Relaxed structures: Ba2FeNbO6

Biaxial strain was applied to Ba2FeNbO6 in the (001) plane. Positive strain is tensile. Indices refer to the conventional cell of the ordered crystal (Amm2). On the cubic axes of the simpler crystal in which Fe and Nb aren't told apart, (001) is of the type {110}. The atoms and the rest of the lattice relaxed, so that the only stress is the imposed one.

Ba2FeNbO6 (Amm2), spin-polarized, relaxed in PBE (VASP):
{"group": "Amm2", "cell": {"a": 8.474, "b": 5.719, "c": 5.723}, "sites": [["Ba", "4c", 0.2294, 0, 0.9991], ["Fe", "2a", 0, 0, 0.4964], ["Nb", "2b", 0.5, 0, 0.5087], ["O", "4c", 0.2676, 0, 0.4922], ["O", "4d", 0, 0.2494, 0.7458], ["O", "4e", 0.5, 0.2492, 0.2402]]}

Ba2FeNbO6 (Amm2), -0.5% biaxial strain in the (001) plane, spin-polarized, relaxed in PBE (VASP):
{"group": "Amm2", "cell": {"a": 8.431, "b": 5.691, "c": 5.739}, "sites": [["Ba", "4c", 0.2294, 0, 0.999], ["Fe", "2a", 0, 0, 0.4963], ["Nb", "2b", 0.5, 0, 0.5079], ["O", "4c", 0.2667, 0, 0.4924], ["O", "4d", 0, 0.2494, 0.7458], ["O", "4e", 0.5, 0.249, 0.2405]]}

Ba2FeNbO6 (Amm2), -1% biaxial strain in the (001) plane, spin-polarized, relaxed in PBE (VASP):
{"group": "Amm2", "cell": {"a": 8.389, "b": 5.662, "c": 5.747}, "sites": [["Ba", "4c", 0.2299, 0, 0.9972], ["Fe", "2a", 0, 0, 0.496], ["Nb", "2b", 0.5, 0, 0.5012], ["O", "4c", 0.2656, 0, 0.4943], ["O", "4d", 0, 0.2497, 0.7458], ["O", "4e", 0.5, 0.2498, 0.244]]}

Ba2FeNbO6 (Amm2), -1.5% biaxial strain in the (001) plane, spin-polarized, relaxed in PBE (VASP):
{"group": "Amm2", "cell": {"a": 8.347, "b": 5.633, "c": 5.761}, "sites": [["Ba", "4c", 0.2302, 0, 0.9962], ["Fe", "2a", 0, 0, 0.496], ["Nb", "2b", 0.5, 0, 0.4967], ["O", "4c", 0.2645, 0, 0.4957], ["O", "4d", 0, 0.25, 0.7459], ["O", "4e", 0.5, 0.25, 0.2457]]}

Ba2FeNbO6 (Amm2), -1.5% biaxial strain in the (001) plane, other dimensions held, spin-polarized, relaxed in PBE (VASP):
{"group": "Amm2", "cell": {"a": 8.347, "b": 5.633, "c": 5.723}, "sites": [["Ba", "4c", 0.2302, 0, 0.996], ["Fe", "2a", 0, 0, 0.4961], ["Nb", "2b", 0.5, 0, 0.496], ["O", "4c", 0.2644, 0, 0.496], ["O", "4d", 0, 0.25, 0.746], ["O", "4e", 0.5, 0.2499, 0.2458]]}
